Tetragonal Rh4AuCd3 from first principles

This crystal was built from Rh4AuIn3 (P4/mmm) by replacing In by Cd.

Structure relaxed by r2SCAN in the program VASP. Relaxed separately: PBEsol (VASP), the machine-learned potential PET-OMat-S and BEEF-vdW (VASP).

Computing times, on virtual CPUs of a shared Intel Xeon server
Method | k-points | One run
r2SCAN (VASP) | 8×8×6 | 6.1 min on 1 CPU
PBEsol (VASP) | 8×8×6 | 2.5 min on 1 CPU
BEEF-vdW (VASP) | 8×8×6 | 3.5 min on 1 CPU
PET-OMat-S | n/a | under 1 s on 1 CPU
One run is the wall time to compute the 8-atom cell from scratch, at fixed geometry with those k-points, plus any analysis of its bands, orbitals and charges, which differs between methods.

A machine-learned potential finds that this structure, once disturbed, distorts and gains at least 10 meV per atom. BEEF-vdW is a GGA with nonlocal correlation for dispersion forces, fitted with surface chemistry in mind. The density of states is a broadened average over interpolated bands, and can be 20% or more from the value at the Fermi level itself.

Method | Formation energy (eV/atom) | Volume per atom (Å³) | Bulk modulus (GPa) | Density of states at E_F (states/eV per atom)
r2SCAN | 0.018 | 16.25 | n/a | 1.22
PBEsol | 0.062 | 15.86 | n/a | 1.28
PET-OMat-S | 0.039 | 16.70 | 144 | n/a
BEEF-vdW | 0.020 | 17.11 | n/a | 1.36

It has no band gap in r2SCAN, and the states at the Fermi level are mainly Rh d.

At 0 K, PET-OMat-S finds it unstable, with imaginary vibration in a supercell of 64 atoms (down to 26i cm⁻¹).

data_Rh4AuCd3
_symmetry_space_group_name_H-M 'P4/mmm'
_symmetry_Int_Tables_number 123
_cell_length_a 4.521
_cell_length_b 4.521
_cell_length_c 6.36
_cell_angle_alpha 90
_cell_angle_beta 90
_cell_angle_gamma 90
loop_
_atom_site_label
_atom_site_fract_x
_atom_site_fract_y
_atom_site_fract_z
Rh1 0 0.5 0.2467
Cd1 0 0 0.5
Cd2 0.5 0.5 0
Cd3 0.5 0.5 0.5
Au1 0 0 0